Crystal record: ErZnPb (F-43m)

The starting structure is that of ErAuPb (F-43m), with Au replaced by Zn.

Method
The geometry is from PBEsol (VASP, 500 eV cutoff) under symmetry constraints. Single-point runs followed with LAK (VASP). Values from the machine-learned potential SevenNet-l3i5 follow a separate relaxation.

Computing times, on virtual CPUs of a shared server
Method | k-points | One run
PBEsol (VASP) | 9×9×9 | 2.6 min on 2 CPUs
LAK (VASP) | 9×9×9 | 13 min on 4 CPUs
SevenNet-l3i5 | n/a | under 1 s on 1 CPU
One run is the wall time to compute the 3-atom cell from scratch, at fixed geometry with those k-points, plus any analysis of its bands, orbitals and charges, which differs between methods.

PBEsol: Without U the 4f levels lie too near the Fermi level. LAK: Without U the 4f levels lie too near the Fermi level. Bulk ErZnPb was computed with parallel spins. At its relaxed geometry under PBEsol, one antiparallel start ends about 70 meV per magnetic atom lower, so the moment, gap and stability given are not the ground state's. The k-mesh alone can make changes of about 3% in the density of states, so its trend here is hardly resolved.

Structure
data_ErZnPb
_symmetry_space_group_name_H-M 'F-43m'
_symmetry_Int_Tables_number 216
_cell_length_a 6.649
_cell_length_b 6.649
_cell_length_c 6.649
_cell_angle_alpha 90
_cell_angle_beta 90
_cell_angle_gamma 90
loop_
_atom_site_label
_atom_site_fract_x
_atom_site_fract_y
_atom_site_fract_z
Zn1 0.25 0.25 0.75
Er1 0 0 0.5
Pb1 0 0 0

Properties
Formation energy (eV/atom): PBEsol gives −0.360, SevenNet-l3i5 gives −0.340
Spin moment per atom (μB): PBEsol gives 0.77, LAK gives 0.91
Volume per atom (Å³): PBEsol gives 24.50, SevenNet-l3i5 gives 24.44
Bulk modulus (GPa): SevenNet-l3i5 gives 65

It has no band gap in PBEsol, and the states at the Fermi level are mainly Er f. Local-orbital PBEsol in the program PySCF has no result, as it failed a test of convergence.

Stability
At 0 K, SevenNet-l3i5 finds no imaginary vibration in a supercell of 24 atoms.